Monoclinic Rb3KZn2SnPb from first principles

This crystal was modelled from Rb3KCd2Pb2 (Pm) by replacing Cd by Zn, then replacing 50% of the Pb by Sn in an ordered pattern.

HSE06: hybrid DFT (VASP), gave the structure
r2SCAN: meta-GGA DFT (VASP), relaxed for itself
PET-OMat-S: machine-learned potential, relaxed for itself
v2-sregTM: meta-GGA DFT (VASP), at the HSE06 geometry

Computing times, on virtual CPUs of a shared Intel Xeon server
Method | k-points | One run
HSE06 (VASP) | 3×3×3 | 8.9 min on 16 CPUs
r2SCAN (VASP) | 4×4×4 | 3.7 min on 8 CPUs
v2-sregTM (VASP) | 4×4×4 | 10 min on 2 CPUs
B1WC (VASP) | 2×2×2 | 3.2 min on 6 CPUs
PET-OMat-S | n/a | under 1 s on 1 CPU
One run is the wall time to compute the 8-atom cell from scratch, at fixed geometry with those k-points, plus any analysis of its bands, orbitals and charges, which differs between methods. Semilocal runs correct the energies, forces and stresses of HSE06 (VASP) for a coarse k-mesh, and a single run's time leaves them out.

Spin-orbit coupling is left out of the properties listed below, though the crystal holds Pb. v2-sregTM is a simplified and regularised form of Tao and Mo's meta-GGA. v2-sregTM typically makes a semiconductor's gap 0.9 eV too narrow. The HSE06 k-mesh is coarse, which can put its gap about 0.05 eV off.

Monoclinic, Pm (No. 6), with a = 6.988 Å, b = 6.678 Å, c = 7.187 Å, β = 107.3°
K 1b (0.283, 1/2, 0.311)
Rb 1a (0.997, 0, 0.999), 1a (0.650, 0, 0.332), 1b (0.945, 1/2, 0.644)
Zn 2c (0.466, 0.248, 0.813)
Sn 1a (0.226, 0, 0.569)
Pb 1b (0.702, 1/2, 0.070)

At 0 K, PET-OMat-S finds no imaginary vibration in a supercell of 64 atoms.

Property | Method and value
Band gap (eV) | HSE06 gives 0.64, r2SCAN gives 0.57, v2-sregTM gives 0.39
Formation energy (eV/atom) | HSE06 gives −0.163, r2SCAN gives −0.223, PET-OMat-S gives −0.148
Volume per atom (Å³) | HSE06 gives 40.03, r2SCAN gives 39.01, PET-OMat-S gives 40.84
Bulk modulus (GPa) | PET-OMat-S gives 12
Harmonic-mean electron mass (m_e) | r2SCAN gives 0.543
Harmonic-mean hole mass (m_e) | r2SCAN gives 1.10

In HSE06 the gap is indirect. PBEsol in the program VASP disagrees on the harmonic-mean electron mass, giving 0.322 m_e.